Crystal record: FeMoPPb (Pm)

FeMoPPb was built from FeMoPSb (Pm; itself made from MnP by substitution) by replacing Sb by Pb.

We optimised the atoms and lattice with plane-wave PBE in our DFT code, keeping the symmetry. We then ran r2SCAN (VASP) on the result. For comparison we relaxed it with the machine-learned potential PET-OMat-S.

Computing times, on virtual CPUs of a shared Intel Xeon (Granite Rapids) server
Method | k-points | One run
PBE (our DFT code) | 7×12×6 | 2 min on 12 CPUs
r2SCAN (VASP) | 7×12×6 | not given
PET-OMat-S | n/a | under 1 s on 1 CPU
One run is the wall time to compute the 8-atom cell from scratch, at fixed geometry with those k-points, plus any analysis of its bands, orbitals and charges, which differs between methods.

The density of states is a broadened average over interpolated bands, and can be 20% or more from the value at the Fermi level itself. The formation energy's elemental references include orthorhombic P. The spins were started parallel, and another order may lie lower.

Property | Method and value
Formation energy (eV/atom) | PBE gives 0.039, PET-OMat-S gives 0.064
Spin moment per atom (μB) | PBE gives 0.24, r2SCAN gives 0.39
Volume per atom (Å³) | PBE gives 16.66, PET-OMat-S gives 16.76
Bulk modulus (GPa) | PET-OMat-S gives 90
Density of states at E_F (states/eV per atom) | PBE gives 0.54, r2SCAN gives 0.67

It has no band gap in PBE, and the states at the Fermi level are mainly Fe d and Mo d.

At 0 K, PET-OMat-S finds no imaginary vibration in a supercell of 16 atoms. In PBE it is unstable against its elements.

The crystal is monoclinic (Pm). Its primitive cell in extended XYZ format, in Å:
8
Lattice="6.5319 0 -0.0175 0 3.2036 0 -0.0193 0 6.3705" pbc="T T T"
P 4.408 0 0.143
P 5.231 1.602 3.886
Fe 3.666 0 4.32
Fe 6.168 0 5.237
Mo 3.784 1.602 1.954
Mo 6.076 1.602 1.193
Pb 1.884 1.602 5.826
Pb 1.364 0 2.835